Crystal record: DyCr2Mn4Ge6 (Cmm2)

The starting structure is Materials Project mp-1225989.

Method
VASP relaxed the atoms and the lattice in PBE, with PBE PAW potentials (Cr_pv, Mn_pv, Ge_d, Dy_3), a 520 eV cutoff, Gaussian smearing of 0.1 eV and 6×6×3 k-points along the computed cell's own vectors. The spins are collinear and spin–orbit coupling is left out, so no moment has an orbital part. An atom's moment is the part within a sphere round it, so the atoms' moments needn't add up to the cell's. In a test, such moments on V to Ni lay typically 0.2 to 0.4 μB from measured ordered moments. In a test, a search of spin orders like the one below ended with antiparallel spins for three in four known antiferromagnets, and with parallel ones for seven in eight ferromagnets.

Computing times, on virtual CPUs of a shared server
Method | k-points | Work | Runs | Total CPU time
PBE (VASP) | 6×6×3 | 1 cell of 13 atoms, relaxed | 5 | 11 h
A total includes any relaxation, mostly from another method's geometry, and further runs for band edges, spin states, other properties or references, whose cells and meshes can differ.

The 4f electrons of Dy are frozen in the core, as in Dy³⁺, so no computed moment includes theirs. By Hund's rules the free ion has 10 μB, from spin and orbit together, and a crystal's field can lower that. The PBE formation energy is against the pure elements, each relaxed by the same method, and has no fitted corrections. In a test on known compounds, such values lay typically 0.05 eV per atom from measured enthalpies, and over 0.18 in one case of ten. It doesn't show whether the crystal is stable against other compounds.

Structure
The crystal is orthorhombic, Cmm2 (No. 35), with a = 5.132 Å, b = 9.021 Å, c = 8.198 Å. These and the sites are of the conventional cell, and the computed one has 13 atoms.

Element | Site | Position | Spin moment in PBE, without the 4f electrons of Dy (μB)
Cr | 4c | 1/4, 1/4, 0.7502 | 0.51
Mn | 2b | 0, 1/2, 0.7495 | 2.37
Mn | 4c | 1/4, 1/4, 0.2506 | 2.11
Mn | 2b | 0, 1/2, 0.2508 | 2.17
Ge | 4e | 0, 0.3322, 0.4986 | −0.07
Ge | 4e | 0, 0.3323, 0.0019 | −0.08
Ge | 2a | 0, 0, 0.6541 | −0.05
Ge | 2a | 0, 0, 0.3441 | −0.10
Dy | 2a | 0, 0, 0.9991 | −0.22

Results
Net spin moment of the 13-atom cell, without the 4f electrons of Dy: PBE gives 9.17 μB
Formation energy: PBE gives −0.259 eV/atom
Volume: PBE gives 14.60 Å³ per atom

In PBE the state given has parallel spins, and no gap or one of under 0.1 eV. Its spins started with sizes of 3 μB on Cr and 4 μB on Mn. The crystal was first relaxed from a start with parallel spins, and two other patterns of signs were then tried at that geometry. The first state is the one given. The nearest other had antiparallel spins that cancel, and lay 4 meV per atom of Cr or Mn above it. So small a difference leaves the true order open. The relaxation kept the symmetry of the atoms and their starting spins. Any distortions of under 0.02 Å were then averaged out.